Relaxed structures: ZrCu2Ga

Films of ZrCu2Ga with (10-10) faces were cut to different thicknesses. Each has the bulk's composition, and bare surfaces. Indices refer to the conventional cell of the ordered crystal (P63/mmc). The in-plane lattice was held at the bulk's, and all atoms relaxed.

The (10-10) surface of ZrCu2Ga (P63/mmc), 3.6 Å film, relaxed in r2SCAN:
8
Lattice="4.1686 0 0 0 8.0369 0 0 0 15.3967" pbc="T T F"
Cu 0 4.78 6.169
Cu 0 7.276 6.169
Zr 0 2.009 7.061
Ga 2.084 0 7.698
Ga 2.084 4.018 7.698
Zr 0 6.028 8.336
Cu 0 0.761 9.227
Cu 0 3.257 9.227

The (10-10) surface of ZrCu2Ga (P63/mmc), 3.6 Å film, relaxed in PBEsol:
8
Lattice="4.1509 0 0 0 7.9617 0 0 0 15.3967" pbc="T T F"
Cu 0 4.725 6.199
Cu 0 7.217 6.199
Zr 0 1.99 7.037
Ga 2.075 0 7.698
Ga 2.075 3.981 7.698
Zr 0 5.971 8.36
Cu 0 0.744 9.197
Cu 0 3.236 9.197

The (10-10) surface of ZrCu2Ga (P63/mmc), 7.2 Å film, relaxed in r2SCAN:
16
Lattice="4.1686 0 0 0 8.0369 0 0 0 18.9916" pbc="T T F"
Cu 0 4.825 6.602
Cu 0 7.231 6.602
Zr 0 2.009 6.861
Ga 2.084 0.132 7.467
Ga 2.084 3.887 7.467
Zr 0 6.028 8.982
Cu 0 0.653 9.085
Cu 0 3.365 9.085
Cu 2.084 4.672 9.907
Cu 2.084 7.383 9.907
Zr 2.084 2.009 10.009
Ga 0 4.15 11.525
Ga 0 7.905 11.525
Zr 2.084 6.028 12.13
Cu 2.084 0.806 12.39
Cu 2.084 3.212 12.39

The (10-10) surface of ZrCu2Ga (P63/mmc), 7.2 Å film, relaxed in PBEsol:
16
Lattice="4.1509 0 0 0 7.9617 0 0 0 18.9916" pbc="T T F"
Cu 0 4.772 6.59
Cu 0 7.171 6.59
Zr 0 1.99 6.873
Ga 2.075 0.124 7.477
Ga 2.075 3.857 7.477
Zr 0 5.971 8.959
Cu 0 0.654 9.089
Cu 0 3.327 9.089
Cu 2.075 4.635 9.903
Cu 2.075 7.308 9.903
Zr 2.075 1.99 10.032
Ga 0 4.105 11.514
Ga 0 7.837 11.514
Zr 2.075 5.971 12.118
Cu 2.075 0.791 12.402
Cu 2.075 3.19 12.402

The (10-10) surface of ZrCu2Ga (P63/mmc), 10.8 Å film, relaxed in r2SCAN:
24
Lattice="4.1686 0 0 0 8.0369 0 0 0 22.5866" pbc="T T F"
Zr 0 2.009 6.647
Cu 0 4.821 6.682
Cu 0 7.234 6.682
Ga 2.084 0.236 7.499
Ga 2.084 3.782 7.499
Cu 0 0.723 8.938
Cu 0 3.296 8.938
Zr 0 6.028 9.027
Cu 2.084 4.704 9.979
Cu 2.084 7.352 9.979
Zr 2.084 2.009 10.216
Ga 0 0 11.293
Ga 0 4.018 11.293
Zr 2.084 6.028 12.37
Cu 2.084 0.685 12.608
Cu 2.084 3.333 12.608
Zr 0 2.009 13.56
Cu 0 4.741 13.649
Cu 0 7.314 13.649
Ga 2.084 4.254 15.088
Ga 2.084 7.801 15.088
Cu 0 0.803 15.905
Cu 0 3.216 15.905
Zr 0 6.028 15.94

The (10-10) surface of ZrCu2Ga (P63/mmc), 10.8 Å film, relaxed in PBEsol:
24
Lattice="4.1509 0 0 0 7.9617 0 0 0 22.5866" pbc="T T F"
Zr 0 1.99 6.663
Cu 0 4.768 6.673
Cu 0 7.174 6.673
Ga 2.075 0.223 7.518
Ga 2.075 3.757 7.518
Cu 0 0.717 8.948
Cu 0 3.264 8.948
Zr 0 5.971 9.008
Cu 2.075 4.668 9.99
Cu 2.075 7.275 9.99
Zr 2.075 1.99 10.207
Ga 0 0 11.293
Ga 0 3.981 11.293
Zr 2.075 5.971 12.38
Cu 2.075 0.687 12.596
Cu 2.075 3.294 12.596
Zr 0 1.99 13.578
Cu 0 4.698 13.639
Cu 0 7.244 13.639
Ga 2.075 4.204 15.069
Ga 2.075 7.738 15.069
Cu 0 0.788 15.914
Cu 0 3.193 15.914
Zr 0 5.971 15.923
